NbVS5 (Pnma)

This crystal was modelled from NbVO5 (Pnma) by replacing O by S.

How was it computed?
We optimised the atoms and lattice with plane-wave PBEsol, keeping the symmetry. For comparison we relaxed it with the machine-learned potential PET-OMAD-S and r2SCAN.

Computing times, on virtual CPUs of a shared AMD EPYC server
Method | k-points | One run
PBEsol | 2×5×4 | 73 s on 2 CPUs
r2SCAN | 2×5×4 | 95 s on 2 CPUs
HISS | 2×5×4 | 87 s on 12 CPUs
HSE06 | 2×5×4 | 89 s on 12 CPUs
PET-OMAD-S | n/a | under 1 s on 1 CPU
One run is the wall time to compute the 28-atom cell from scratch, at fixed geometry with those k-points, plus any analysis of its bands, orbitals and charges, which differs between methods.

A machine-learned potential finds that this structure, once disturbed, distorts and gains at least 52 meV per atom. The formation energy's elemental references include the S8 molecule. The density of states is a broadened average over interpolated bands, and can be 20% or more from the value at the Fermi level itself.

Where are the atoms?
data_NbVS5
_symmetry_space_group_name_H-M 'Pnma'
_symmetry_Int_Tables_number 62
_cell_length_a 14.663
_cell_length_b 6.762
_cell_length_c 8.518
_cell_angle_alpha 90
_cell_angle_beta 90
_cell_angle_gamma 90
loop_
_atom_site_label
_atom_site_fract_x
_atom_site_fract_y
_atom_site_fract_z
S1 0 0 0
S2 0.2045 0.25 0.0288
S3 0.4223 0.25 0.1911
S4 0.1212 0.005 0.3456
V1 0.1503 0.75 0.4761
Nb1 0.0627 0.25 0.1527

What does the calculation predict?
Formation energy (eV/atom): PBEsol gives −0.526, r2SCAN gives −0.661
Volume per atom (Å³): PBEsol gives 30.16, PET-OMAD-S gives 30.14, r2SCAN gives 30.62
Density of states within 0.4 eV of E_F (states/eV per atom): PBEsol gives 0.41, r2SCAN gives 0.32
Highest phonon at Γ (cm⁻¹): PBEsol gives 531, PET-OMAD-S gives 537, r2SCAN gives 534

It has no band gap in PBEsol, and the states at the Fermi level are mainly S p.

What is known of its stability?
At 0 K, PBEsol finds it unstable, with imaginary vibration at the zone centre (down to 147i cm⁻¹).